Relaxed structures: ZnSnP2

In ZnSnP2, every Sn atom was replaced by Si or Pb. Each began in the structure of ZnSnP2, and the atoms and the lattice relaxed within its symmetry.

ZnSnP2 (I-42d), relaxed in rMS-RPBEl (VASP):
{"group": "I-42d", "cell": {"a": 5.683, "c": 11.411}, "sites": [["P", "8d", 0.2291, 0.75, 0.125], ["Sn", "4b", 0, 0, 0.5], ["Zn", "4a", 0, 0, 0]]}

ZnSnP2 (I-42d), relaxed in WC (SIESTA):
{"group": "I-42d", "cell": {"a": 5.636, "c": 11.338}, "sites": [["P", "8d", 0.2241, 0.75, 0.125], ["Sn", "4b", 0, 0, 0.5], ["Zn", "4a", 0, 0, 0]]}

ZnSiP2 (I-42d), relaxed in rMS-RPBEl (VASP):
{"group": "I-42d", "cell": {"a": 5.402, "c": 10.53}, "sites": [["P", "8d", 0.2318, 0.75, 0.625], ["Si", "4b", 0, 0, 0.5], ["Zn", "4a", 0, 0, 0]]}

ZnPbP2 (I-42d), relaxed in rMS-RPBEl (VASP):
{"group": "I-42d", "cell": {"a": 5.781, "c": 11.687}, "sites": [["P", "8d", 0.2153, 0.75, 0.125], ["Pb", "4b", 0, 0, 0.5], ["Zn", "4a", 0, 0, 0]]}

ZnPbP2 (I-42d), relaxed in WC (SIESTA):
{"group": "I-42d", "cell": {"a": 5.722, "c": 11.614}, "sites": [["P", "8d", 0.2095, 0.75, 0.125], ["Pb", "4b", 0, 0, 0.5], ["Zn", "4a", 0, 0, 0]]}

ZnPbP2 (I-42d), held on the lattice of ZnSnP2, relaxed in r2SCAN (VASP):
{"group": "I-42d", "cell": {"a": 5.647, "c": 11.321}, "sites": [["P", "8d", 0.2126, 0.75, 0.125], ["Pb", "4b", 0, 0, 0.5], ["Zn", "4a", 0, 0, 0]]}

ZnPbP2 (I-42d), held on the lattice of ZnSnP2, relaxed in rMS-RPBEl (VASP):
{"group": "I-42d", "cell": {"a": 5.683, "c": 11.41}, "sites": [["P", "8d", 0.2137, 0.75, 0.125], ["Pb", "4b", 0, 0, 0.5], ["Zn", "4a", 0, 0, 0]]}

ZnPbP2 (I-42d), held on the lattice of ZnSnP2, relaxed in WC (SIESTA):
{"group": "I-42d", "cell": {"a": 5.636, "c": 11.338}, "sites": [["P", "8d", 0.2088, 0.75, 0.125], ["Pb", "4b", 0, 0, 0.5], ["Zn", "4a", 0, 0, 0]]}
